Relaxed structures: InSbTe2

In InSbTe2, every Te atom was replaced by S or Se. Each began in the structure of InSbTe2, and the atoms and the lattice relaxed within its symmetry.

InSbTe2 (P4/mmm), relaxed in PBEsol (our DFT code):
{"group": "P4/mmm", "cell": {"a": 4.396, "c": 6.188}, "sites": [["In", "1b", 0, 0, 0.5], ["Sb", "1c", 0.5, 0.5, 0], ["Te", "1a", 0, 0, 0], ["Te", "1d", 0.5, 0.5, 0.5]]}

InSbTe2 (P4/mmm), relaxed in GAM (VASP):
{"group": "P4/mmm", "cell": {"a": 4.607, "c": 6.477}, "sites": [["In", "1b", 0, 0, 0.5], ["Sb", "1c", 0.5, 0.5, 0], ["Te", "1a", 0, 0, 0], ["Te", "1d", 0.5, 0.5, 0.5]]}

InSbTe2 (P4/mmm), relaxed in HSE06 (VASP):
{"group": "P4/mmm", "cell": {"a": 4.432, "c": 6.19}, "sites": [["In", "1b", 0, 0, 0.5], ["Sb", "1c", 0.5, 0.5, 0], ["Te", "1a", 0, 0, 0], ["Te", "1d", 0.5, 0.5, 0.5]]}

InSbS2 (P4/mmm), unstable to distortion according to a learned potential, relaxed in PBEsol (our DFT code):
{"group": "P4/mmm", "cell": {"a": 4.023, "c": 5.577}, "sites": [["In", "1b", 0, 0, 0.5], ["S", "1a", 0, 0, 0], ["S", "1d", 0.5, 0.5, 0.5], ["Sb", "1c", 0.5, 0.5, 0]]}

InSbS2 (P4/mmm), unstable to distortion according to a learned potential, relaxed in GAM (VASP):
{"group": "P4/mmm", "cell": {"a": 4.211, "c": 5.717}, "sites": [["In", "1b", 0, 0, 0.5], ["S", "1a", 0, 0, 0], ["S", "1d", 0.5, 0.5, 0.5], ["Sb", "1c", 0.5, 0.5, 0]]}

InSbS2 (P4/mmm), unstable to distortion according to a learned potential, relaxed in HSE06 (VASP):
{"group": "P4/mmm", "cell": {"a": 4.024, "c": 5.647}, "sites": [["In", "1b", 0, 0, 0.5], ["S", "1a", 0, 0, 0], ["S", "1d", 0.5, 0.5, 0.5], ["Sb", "1c", 0.5, 0.5, 0]]}

InSbSe2 (P4/mmm), unstable to distortion according to a learned potential, relaxed in PBEsol (our DFT code):
{"group": "P4/mmm", "cell": {"a": 4.148, "c": 5.853}, "sites": [["In", "1b", 0, 0, 0.5], ["Sb", "1c", 0.5, 0.5, 0], ["Se", "1a", 0, 0, 0], ["Se", "1d", 0.5, 0.5, 0.5]]}

InSbSe2 (P4/mmm), unstable to distortion according to a learned potential, relaxed in GAM (VASP):
{"group": "P4/mmm", "cell": {"a": 4.339, "c": 6.121}, "sites": [["In", "1b", 0, 0, 0.5], ["Sb", "1c", 0.5, 0.5, 0], ["Se", "1a", 0, 0, 0], ["Se", "1d", 0.5, 0.5, 0.5]]}

InSbSe2 (P4/mmm), unstable to distortion according to a learned potential, relaxed in HSE06 (VASP):
{"group": "P4/mmm", "cell": {"a": 4.186, "c": 5.854}, "sites": [["In", "1b", 0, 0, 0.5], ["Sb", "1c", 0.5, 0.5, 0], ["Se", "1a", 0, 0, 0], ["Se", "1d", 0.5, 0.5, 0.5]]}
